Relaxed structures: MgAlB4

In MgAlB4, every Mg atom was replaced by Zn, Ag or Cd. Each began in the structure of MgAlB4, and the atoms and the lattice relaxed within its symmetry.

MgAlB4 (P6/mmm), relaxed in TM (VASP):
{"group": "P6/mmm", "cell": {"a": 3.019, "c": 6.65}, "sites": [["Al", "1b", 0, 0, 0.5], ["B", "4h", "1/3", "2/3", 0.266], ["Mg", "1a", 0, 0, 0]]}

ZnAlB4 (P6/mmm), unstable to distortion according to a learned potential, relaxed in PBEsol (our DFT code):
{"group": "P6/mmm", "cell": {"a": 3.017, "c": 6.598}, "sites": [["Al", "1b", 0, 0, 0.5], ["B", "4h", "1/3", "2/3", 0.2618], ["Zn", "1a", 0, 0, 0]]}

ZnAlB4 (P6/mmm), unstable to distortion according to a learned potential, relaxed in TM (VASP):
{"group": "P6/mmm", "cell": {"a": 3.007, "c": 6.559}, "sites": [["Al", "1b", 0, 0, 0.5], ["B", "4h", "1/3", "2/3", 0.2623], ["Zn", "1a", 0, 0, 0]]}

AgAlB4 (P6/mmm), unstable to distortion according to a learned potential, relaxed in PBEsol (our DFT code):
{"group": "P6/mmm", "cell": {"a": 3.023, "c": 7.017}, "sites": [["Ag", "1a", 0, 0, 0], ["Al", "1b", 0, 0, 0.5], ["B", "4h", "1/3", "2/3", 0.282]]}

AgAlB4 (P6/mmm), unstable to distortion according to a learned potential, relaxed in TM (VASP):
{"group": "P6/mmm", "cell": {"a": 3.014, "c": 7.001}, "sites": [["Ag", "1a", 0, 0, 0], ["Al", "1b", 0, 0, 0.5], ["B", "4h", "1/3", "2/3", 0.2832]]}

CdAlB4 (P6/mmm), unstable to distortion according to a learned potential, relaxed in PBEsol (our DFT code):
{"group": "P6/mmm", "cell": {"a": 3.057, "c": 7.148}, "sites": [["Al", "1b", 0, 0, 0.5], ["B", "4h", "1/3", "2/3", 0.2855], ["Cd", "1a", 0, 0, 0]]}

CdAlB4 (P6/mmm), unstable to distortion according to a learned potential, relaxed in TM (VASP):
{"group": "P6/mmm", "cell": {"a": 3.05, "c": 7.111}, "sites": [["Al", "1b", 0, 0, 0.5], ["B", "4h", "1/3", "2/3", 0.2862], ["Cd", "1a", 0, 0, 0]]}

ZnAlB4 (P6/mmm), held on the lattice of MgAlB4, relaxed in r2SCAN (our DFT code):
{"group": "P6/mmm", "cell": {"a": 3.03, "c": 6.716}, "sites": [["Al", "1b", 0, 0, 0.5], ["B", "4h", "1/3", "2/3", 0.2643], ["Zn", "1a", 0, 0, 0]]}

ZnAlB4 (P6/mmm), held on the lattice of MgAlB4, relaxed in PBEsol (our DFT code):
{"group": "P6/mmm", "cell": {"a": 3.03, "c": 6.699}, "sites": [["Al", "1b", 0, 0, 0.5], ["B", "4h", "1/3", "2/3", 0.2627], ["Zn", "1a", 0, 0, 0]]}

ZnAlB4 (P6/mmm), held on the lattice of MgAlB4, relaxed in TM (VASP):
{"group": "P6/mmm", "cell": {"a": 3.019, "c": 6.65}, "sites": [["Al", "1b", 0, 0, 0.5], ["B", "4h", "1/3", "2/3", 0.263], ["Zn", "1a", 0, 0, 0]]}
